Relaxed structures: Hg3ZnTe4

The amount of Al in Hg3ZnTe4 was varied, by putting it in place of one Hg atom in cells of 32 and 16 atoms. In each cell the atoms and the lattice relaxed.

Hg3ZnTe4 (P-43m), relaxed in SCAN (GPAW):
{"group": "P-43m", "cell": {"a": 6.381}, "sites": [["Hg", "3c", 0, 0.5, 0.5], ["Te", "4e", 0.24, 0.24, 0.24], ["Zn", "1a", 0, 0, 0]]}

Al substituting for Hg in Hg3ZnTe4 (P-43m), 8.33% Al, relaxed in PBEsol (VASP):
{"group": "I-42m", "cell": {"a": 12.781, "c": 12.842}, "sites": [["Al", "2b", 0, 0, 0.5], ["Hg", "2a", 0, 0, 0], ["Hg", "4c", 0, 0.5, 0], ["Hg", "16j", 0.0033, 0.2491, 0.7506], ["Te", "8i", 0.123, 0.123, 0.3854], ["Te", "8i", 0.1328, 0.1328, 0.8836], ["Te", "16j", 0.1296, 0.3686, 0.1209], ["Zn", "8i", 0.2472, 0.2472, 0.5032]]}

Al substituting for Hg in Hg3ZnTe4 (P-43m), 8.33% Al, relaxed in PBE (CP2K):
{"group": "I-42m", "cell": {"a": 13.084, "c": 13.157}, "sites": [["Al", "2b", 0, 0, 0.5], ["Hg", "2a", 0, 0, 0], ["Hg", "4c", 0, 0.5, 0], ["Hg", "16j", 0.0048, 0.2489, 0.7528], ["Te", "8i", 0.1201, 0.1201, 0.3844], ["Te", "8i", 0.1348, 0.1348, 0.8866], ["Te", "16j", 0.1305, 0.3691, 0.1209], ["Zn", "8i", 0.2421, 0.2421, 0.5037]]}

Al substituting for Hg in Hg3ZnTe4 (P-43m), 16.7% Al, relaxed in PBEsol (VASP):
{"group": "I-4m2", "cell": {"a": 9.023, "c": 12.894}, "sites": [["Al", "2c", 0, 0.5, 0.25], ["Hg", "2d", 0, 0.5, 0.75], ["Hg", "8g", 0.2455, 0.2455, 0], ["Te", "8i", 0, 0.2393, 0.8674], ["Te", "8i", 0, 0.2496, 0.3661], ["Zn", "4e", 0, 0, 0.2486]]}

Al substituting for Hg in Hg3ZnTe4 (P-43m), 16.7% Al, relaxed in SCAN (GPAW):
{"group": "I-4m2", "cell": {"a": 8.995, "c": 12.874}, "sites": [["Al", "2c", 0, 0.5, 0.25], ["Hg", "2d", 0, 0.5, 0.75], ["Hg", "8g", 0.2439, 0.2439, 0], ["Te", "8i", 0, 0.2402, 0.8675], ["Te", "8i", 0, 0.2502, 0.3667], ["Zn", "4e", 0, 0, 0.2484]]}

Al substituting for Hg in Hg3ZnTe4 (P-43m), 16.7% Al, relaxed in PBE (CP2K):
{"group": "I-4m2", "cell": {"a": 9.214, "c": 13.221}, "sites": [["Al", "2c", 0, 0.5, 0.25], ["Hg", "2d", 0, 0.5, 0.75], ["Hg", "8g", 0.2463, 0.2463, 0], ["Te", "8i", 0, 0.2392, 0.8677], ["Te", "8i", 0, 0.2517, 0.3644], ["Zn", "4e", 0, 0, 0.2474]]}
